Relaxed structures: PtNiAl2

The crystal structure of PtNiAl2 was changed from Fm-3m to P4/mmm or I-4m2. The composition was held, and the atoms and the lattice relaxed within each structure's symmetry.

PtNiAl2 (Fm-3m), relaxed in LDA (Quantum ESPRESSO):
{"group": "Fm-3m", "cell": {"a": 5.89}, "sites": [["Al", "8c", 0.25, 0.25, 0.25], ["Ni", "4a", 0, 0, 0], ["Pt", "4b", 0, 0, 0.5]]}

PtNiAl2 (Fm-3m), relaxed in MS-PBEl (VASP):
{"group": "Fm-3m", "cell": {"a": 5.954}, "sites": [["Al", "8c", 0.25, 0.25, 0.25], ["Ni", "4a", 0, 0, 0], ["Pt", "4b", 0, 0, 0.5]]}

PtNiAl2 (Fm-3m), relaxed in HSE06 (VASP):
{"group": "Fm-3m", "cell": {"a": 5.947}, "sites": [["Al", "8c", 0.25, 0.25, 0.25], ["Ni", "4a", 0, 0, 0], ["Pt", "4b", 0, 0, 0.5]]}

PtNiAl2 (Fm-3m), relaxed in HSE03 (VASP):
{"group": "Fm-3m", "cell": {"a": 5.95}, "sites": [["Al", "8c", 0.25, 0.25, 0.25], ["Ni", "4a", 0, 0, 0], ["Pt", "4b", 0, 0, 0.5]]}

PtNiAl2 (P4/mmm), relaxed in r2SCAN (VASP):
{"group": "P4/mmm", "cell": {"a": 2.973, "c": 5.912}, "sites": [["Al", "2h", 0.5, 0.5, 0.2306], ["Ni", "1a", 0, 0, 0], ["Pt", "1b", 0, 0, 0.5]]}

PtNiAl2 (P4/mmm), relaxed in MS-PBEl (VASP):
{"group": "P4/mmm", "cell": {"a": 2.977, "c": 5.915}, "sites": [["Al", "2h", 0.5, 0.5, 0.2322], ["Ni", "1a", 0, 0, 0], ["Pt", "1b", 0, 0, 0.5]]}

PtNiAl2 (P4/mmm), relaxed in HSE06 (VASP):
{"group": "P4/mmm", "cell": {"a": 2.93, "c": 6.076}, "sites": [["Al", "2h", 0.5, 0.5, 0.2283], ["Ni", "1a", 0, 0, 0], ["Pt", "1b", 0, 0, 0.5]]}

PtNiAl2 (P4/mmm), relaxed in HSE03 (VASP):
{"group": "P4/mmm", "cell": {"a": 2.935, "c": 6.074}, "sites": [["Al", "2h", 0.5, 0.5, 0.2286], ["Ni", "1a", 0, 0, 0], ["Pt", "1b", 0, 0, 0.5]]}

PtNiAl2 (P4/mmm), relaxed in LDA (SIESTA):
{"group": "P4/mmm", "cell": {"a": 2.94, "c": 5.872}, "sites": [["Al", "2h", 0.5, 0.5, 0.2291], ["Ni", "1a", 0, 0, 0], ["Pt", "1b", 0, 0, 0.5]]}

PtNiAl2 (I-4m2), relaxed in PBEsol (VASP):
{"group": "I-4m2", "cell": {"a": 3.61, "c": 8.073}, "sites": [["Al", "2b", 0, 0, 0.5], ["Al", "2d", 0, 0.5, 0.75], ["Ni", "2a", 0, 0, 0], ["Pt", "2c", 0, 0.5, 0.25]]}

PtNiAl2 (I-4m2), relaxed in LDA (Quantum ESPRESSO):
{"group": "I-4m2", "cell": {"a": 3.58, "c": 7.997}, "sites": [["Al", "2b", 0, 0, 0.5], ["Al", "2d", 0, 0.5, 0.75], ["Ni", "2a", 0, 0, 0], ["Pt", "2c", 0, 0.5, 0.25]]}

PtNiAl2 (I-4m2), relaxed in MS-PBEl (VASP):
{"group": "I-4m2", "cell": {"a": 3.617, "c": 8.09}, "sites": [["Al", "2b", 0, 0, 0.5], ["Al", "2d", 0, 0.5, 0.75], ["Ni", "2a", 0, 0, 0], ["Pt", "2c", 0, 0.5, 0.25]]}

PtNiAl2 (I-4m2), relaxed in HSE06 (VASP):
{"group": "I-4m2", "cell": {"a": 3.597, "c": 8.153}, "sites": [["Al", "2b", 0, 0, 0.5], ["Al", "2d", 0, 0.5, 0.75], ["Ni", "2a", 0, 0, 0], ["Pt", "2c", 0, 0.5, 0.25]]}

PtNiAl2 (I-4m2), relaxed in HSE03 (VASP):
{"group": "I-4m2", "cell": {"a": 3.6, "c": 8.15}, "sites": [["Al", "2b", 0, 0, 0.5], ["Al", "2d", 0, 0.5, 0.75], ["Ni", "2a", 0, 0, 0], ["Pt", "2c", 0, 0.5, 0.25]]}
